Relaxed structures: Ni2AuSn4

In Ni2AuSn4, one Sn atom in 16 (10-fold site) was replaced by V, Pd or W. All runs used one cell of 28 atoms, in which the atoms and the lattice relaxed.

V substituting for Sn (10-fold site) in Ni2AuSn4 (R-3m), 1 in 16, spin-polarized, relaxed in r2SCAN:
{"group": "R3m", "cell": {"a": 8.435, "c": 26.481}, "sites": [["Au", "3a", 0, 0, 0.4985], ["Au", "9b", 0.1673, 0.3345, 0.8335], ["Ni", "3a", 0, 0, 0.4], ["Ni", "3a", 0, 0, 0.5987], ["Ni", "9b", 0.0046, 0.5023, 0.6002], ["Ni", "9b", 0.0074, 0.5037, 0.4001], ["Sn", "3a", 0, 0, 0.1104], ["Sn", "3a", 0, 0, 0.299], ["Sn", "3a", 0, 0, 0.8917], ["Sn", "9b", 0.0012, 0.5006, 0.7002], ["Sn", "9b", 0.0142, 0.5071, 0.3021], ["Sn", "9b", 0.1672, 0.3344, 0.2223], ["Sn", "9b", 0.1697, 0.3394, 0.4413], ["V", "3a", 0, 0, 0.702]]}

V substituting for Sn (10-fold site) in Ni2AuSn4 (R-3m), 1 in 16, spin-polarized, relaxed in PBEsol:
{"group": "R3m", "cell": {"a": 8.403, "c": 26.209}, "sites": [["Au", "3a", 0, 0, 0.5005], ["Au", "9b", 0.0024, 0.5012, 0.5002], ["Ni", "3a", 0, 0, 0.3988], ["Ni", "3a", 0, 0, 0.5995], ["Ni", "9b", 0.1692, 0.3384, 0.7333], ["Ni", "9b", 0.175, 0.3501, 0.9337], ["Sn", "3a", 0, 0, 0.1095], ["Sn", "3a", 0, 0, 0.701], ["Sn", "3a", 0, 0, 0.8902], ["Sn", "9b", 0.0008, 0.5004, 0.1113], ["Sn", "9b", 0.0062, 0.5031, 0.8915], ["Sn", "9b", 0.1673, 0.3346, 0.6326], ["Sn", "9b", 0.1728, 0.3456, 0.0315], ["V", "3a", 0, 0, 0.2985]]}

V substituting for Sn (10-fold site) in Ni2AuSn4 (R-3m), 1 in 16, spin-polarized, relaxed in HSE06 (doubtful):
{"group": "R3m", "cell": {"a": 8.404, "c": 26.572}, "sites": [["Au", "3a", 0, 0, 0.4977], ["Au", "9b", 0.1667, 0.3335, 0.8337], ["Ni", "3a", 0, 0, 0.3994], ["Ni", "3a", 0, 0, 0.597], ["Ni", "9b", 0.0008, 0.5004, 0.4004], ["Ni", "9b", 0.004, 0.502, 0.6003], ["Sn", "3a", 0, 0, 0.1112], ["Sn", "3a", 0, 0, 0.2991], ["Sn", "3a", 0, 0, 0.8925], ["Sn", "9b", 0.0013, 0.5006, 0.6997], ["Sn", "9b", 0.016, 0.508, 0.3024], ["Sn", "9b", 0.1674, 0.3348, 0.2222], ["Sn", "9b", 0.1691, 0.3383, 0.4414], ["V", "3a", 0, 0, 0.7029]]}

Pd substituting for Sn (10-fold site) in Ni2AuSn4 (R-3m), 1 in 16, relaxed in r2SCAN:
{"group": "R3m", "cell": {"a": 8.391, "c": 26.744}, "sites": [["Au", "3a", 0, 0, 0.495], ["Au", "9b", 0.0048, 0.5024, 0.5017], ["Ni", "3a", 0, 0, 0.3989], ["Ni", "3a", 0, 0, 0.592], ["Ni", "9b", 0.0033, 0.5016, 0.6009], ["Ni", "9b", 0.1719, 0.3438, 0.7363], ["Pd", "3a", 0, 0, 0.6967], ["Sn", "3a", 0, 0, 0.1128], ["Sn", "3a", 0, 0, 0.2996], ["Sn", "3a", 0, 0, 0.8944], ["Sn", "9b", 0.0026, 0.5013, 0.6996], ["Sn", "9b", 0.0229, 0.5114, 0.3042], ["Sn", "9b", 0.167, 0.3339, 0.2218], ["Sn", "9b", 0.175, 0.35, 0.439]]}

Pd substituting for Sn (10-fold site) in Ni2AuSn4 (R-3m), 1 in 16, relaxed in PBEsol:
{"group": "R3m", "cell": {"a": 8.347, "c": 26.611}, "sites": [["Au", "3a", 0, 0, 0.4949], ["Au", "9b", 0.0052, 0.5026, 0.5017], ["Ni", "3a", 0, 0, 0.399], ["Ni", "3a", 0, 0, 0.5918], ["Ni", "9b", 0.0036, 0.5018, 0.6008], ["Ni", "9b", 0.1718, 0.3435, 0.7365], ["Pd", "3a", 0, 0, 0.697], ["Sn", "3a", 0, 0, 0.1135], ["Sn", "3a", 0, 0, 0.2996], ["Sn", "3a", 0, 0, 0.8939], ["Sn", "9b", 0.0029, 0.5014, 0.6996], ["Sn", "9b", 0.0239, 0.512, 0.3042], ["Sn", "9b", 0.167, 0.3341, 0.221], ["Sn", "9b", 0.1751, 0.3503, 0.4396]]}

Pd substituting for Sn (10-fold site) in Ni2AuSn4 (R-3m), 1 in 16, relaxed in HSE06:
{"group": "R3m", "cell": {"a": 8.365, "c": 26.758}, "sites": [["Au", "3a", 0, 0, 0.5053], ["Au", "9b", 0.1699, 0.3398, 0.8316], ["Ni", "3a", 0, 0, 0.4082], ["Ni", "3a", 0, 0, 0.6016], ["Ni", "9b", 0.0135, 0.5068, 0.5969], ["Ni", "9b", 0.1681, 0.3362, 0.7322], ["Pd", "3a", 0, 0, 0.3033], ["Sn", "3a", 0, 0, 0.1048], ["Sn", "3a", 0, 0, 0.7002], ["Sn", "3a", 0, 0, 0.8863], ["Sn", "9b", 0.0004, 0.5002, 0.1115], ["Sn", "9b", 0.0177, 0.5089, 0.8951], ["Sn", "9b", 0.1682, 0.3364, 0.634], ["Sn", "9b", 0.1789, 0.3578, 0.0288]]}

W substituting for Sn (10-fold site) in Ni2AuSn4 (R-3m), 1 in 16, relaxed in r2SCAN:
{"group": "R3m", "cell": {"a": 8.476, "c": 26.28}, "sites": [["Au", "3a", 0, 0, 0.5013], ["Au", "9b", 0.1685, 0.337, 0.8329], ["Ni", "3a", 0, 0, 0.4008], ["Ni", "3a", 0, 0, 0.6041], ["Ni", "9b", 0.0042, 0.5021, 0.6001], ["Ni", "9b", 0.0179, 0.5089, 0.3991], ["Sn", "3a", 0, 0, 0.1087], ["Sn", "3a", 0, 0, 0.2992], ["Sn", "3a", 0, 0, 0.8899], ["Sn", "9b", 0.0005, 0.5002, 0.701], ["Sn", "9b", 0.0006, 0.5003, 0.8896], ["Sn", "9b", 0.0073, 0.5036, 0.3011], ["Sn", "9b", 0.169, 0.338, 0.4413], ["W", "3a", 0, 0, 0.7007]]}

W substituting for Sn (10-fold site) in Ni2AuSn4 (R-3m), 1 in 16, relaxed in PBEsol:
{"group": "R3m", "cell": {"a": 8.436, "c": 26.148}, "sites": [["Au", "3a", 0, 0, 0.4989], ["Au", "9b", 0.0037, 0.5018, 0.5004], ["Ni", "3a", 0, 0, 0.3965], ["Ni", "3a", 0, 0, 0.5989], ["Ni", "9b", 0.169, 0.3381, 0.7334], ["Ni", "9b", 0.1755, 0.351, 0.934], ["Sn", "3a", 0, 0, 0.1107], ["Sn", "3a", 0, 0, 0.7009], ["Sn", "3a", 0, 0, 0.8908], ["Sn", "9b", 0.0049, 0.5024, 0.8913], ["Sn", "9b", 0.1668, 0.3335, 0.6323], ["Sn", "9b", 0.1669, 0.3339, 0.4444], ["Sn", "9b", 0.1706, 0.3411, 0.0322], ["W", "3a", 0, 0, 0.2992]]}

W substituting for Sn (10-fold site) in Ni2AuSn4 (R-3m), 1 in 16, relaxed in HSE06:
{"group": "R3m", "cell": {"a": 8.447, "c": 26.263}, "sites": [["Au", "3a", 0, 0, 0.499], ["Au", "9b", 0.0041, 0.5021, 0.5005], ["Ni", "3a", 0, 0, 0.3963], ["Ni", "3a", 0, 0, 0.5997], ["Ni", "9b", 0.1689, 0.3377, 0.733], ["Ni", "9b", 0.1745, 0.3489, 0.9342], ["Sn", "3a", 0, 0, 0.1097], ["Sn", "3a", 0, 0, 0.7008], ["Sn", "3a", 0, 0, 0.8917], ["Sn", "9b", 0.0047, 0.5023, 0.8925], ["Sn", "9b", 0.1669, 0.3337, 0.4435], ["Sn", "9b", 0.167, 0.334, 0.6325], ["Sn", "9b", 0.1711, 0.3422, 0.0319], ["W", "3a", 0, 0, 0.2989]]}
